Computed properties of TiAgCuAl (P4mm)

The starting structure is that of TiCu (P4/nmm), with 1/2 of the Cu replaced by Ag and 1/2 of the Ti replaced by Al in one ordered arrangement.

Method
Structure relaxed by PBEsol in our DFT code. Relaxed separately: the machine-learned potential PET-OMat-S.

Computing times, on virtual CPUs of a shared Intel Xeon (Granite Rapids) server
Method | k-points | One run
PBEsol (our DFT code) | 14×14×5 | 54 s on 1 CPU
revTPSS (VASP) | 14×14×5 | not given
PET-OMat-S | n/a | under 1 s on 1 CPU
One run is the wall time to compute the 4-atom cell from scratch, at fixed geometry with those k-points, plus any analysis of its bands, orbitals and charges, which differs between methods.

The plasma energy is the unscreened one, from the bands' slopes on the Fermi surface, which was sampled on a fine grid of its own, and not on the k-mesh. It is not the plasmon's energy, which is shifted by transitions between bands. Among metals that have been measured, Drude fits to optical data mostly come within 10% of such values for simple and noble metals. They are up to about 40% lower for transition metals and their compounds, and lower still for strongly correlated ones. The mean over directions is a root mean square. The product ρλ of resistivity and mean free path follows from the Fermi surface alone, which was sampled on a fine grid of its own, and not on the k-mesh. It assumes one mean free path λ for all electrons, and gives neither ρ nor λ by itself. The smaller it is, the less resistivity a thin film's or wire's surfaces add. As a guide to real films it is rough: among metals that have been measured, fits to resistivity against thickness match it for some, and are larger for most, at times tenfold. The mean over directions is a harmonic one.

Structure
data_TiAgCuAl
_symmetry_space_group_name_H-M 'P4mm'
_symmetry_Int_Tables_number 99
_cell_length_a 2.849
_cell_length_b 2.849
_cell_length_c 7.265
_cell_angle_alpha 90
_cell_angle_beta 90
_cell_angle_gamma 90
loop_
_atom_site_label
_atom_site_fract_x
_atom_site_fract_y
_atom_site_fract_z
Al1 0.5 0.5 0.6476
Ti1 0 0 0.3878
Cu1 0 0 0.8587
Ag1 0.5 0.5 0.106

Properties
Formation energy (eV/atom): PBEsol gives −0.165, PET-OMat-S gives −0.168
Volume per atom (Å³): PBEsol gives 14.74, PET-OMat-S gives 15.31
Drude plasma energy (mean over directions), in eV: PBEsol gives 4.93
Resistivity times mean free path, ρλ (mean over directions), in 10⁻¹⁶ Ω m²: PBEsol gives 9.8

It has no band gap in PBEsol, and the states at the Fermi level are mainly Ti d.

Stability
At 0 K, PBEsol finds no imaginary vibration in a supercell of 72 atoms.